Relaxed structures: Ga2AsSb

In Ga2AsSb, a fraction x of the As atoms was replaced by P. Every composition used one cell of 12 atoms with 3 of these sites, and the atoms and the lattice relaxed.

Ga6As2PSb3 (P31m), relaxed in r2SCAN:
{"group": "P31m", "cell": {"a": 7.162, "c": 6.836}, "sites": [["As", "2b", "1/3", "2/3", 0.1265], ["Ga", "1a", 0, 0, 0.4734], ["Ga", "2b", "1/3", "2/3", 0.4868], ["Ga", "3c", 0, 0.6758, 0.0161], ["P", "1a", 0, 0, 0.1259], ["Sb", "3c", 0, 0.6698, 0.6273]]}

Ga6AsP2Sb3 (P31m), relaxed in r2SCAN:
{"group": "P31m", "cell": {"a": 7.115, "c": 6.798}, "sites": [["As", "1a", 0, 0, 0.8732], ["Ga", "1a", 0, 0, 0.5114], ["Ga", "2b", "1/3", "2/3", 0.5249], ["Ga", "3c", 0, 0.6574, 0.9817], ["P", "2b", "1/3", "2/3", 0.8739], ["Sb", "3c", 0, 0.6635, 0.3723]]}

Ga2PSb (P3m1), relaxed in r2SCAN:
{"group": "P3m1", "cell": {"a": 4.082, "c": 6.762}, "sites": [["Ga", "1b", "1/3", "2/3", 0.5232], ["Ga", "1c", "2/3", "1/3", 0.9794], ["P", "1b", "1/3", "2/3", 0.8735], ["Sb", "1c", "2/3", "1/3", 0.3719]]}
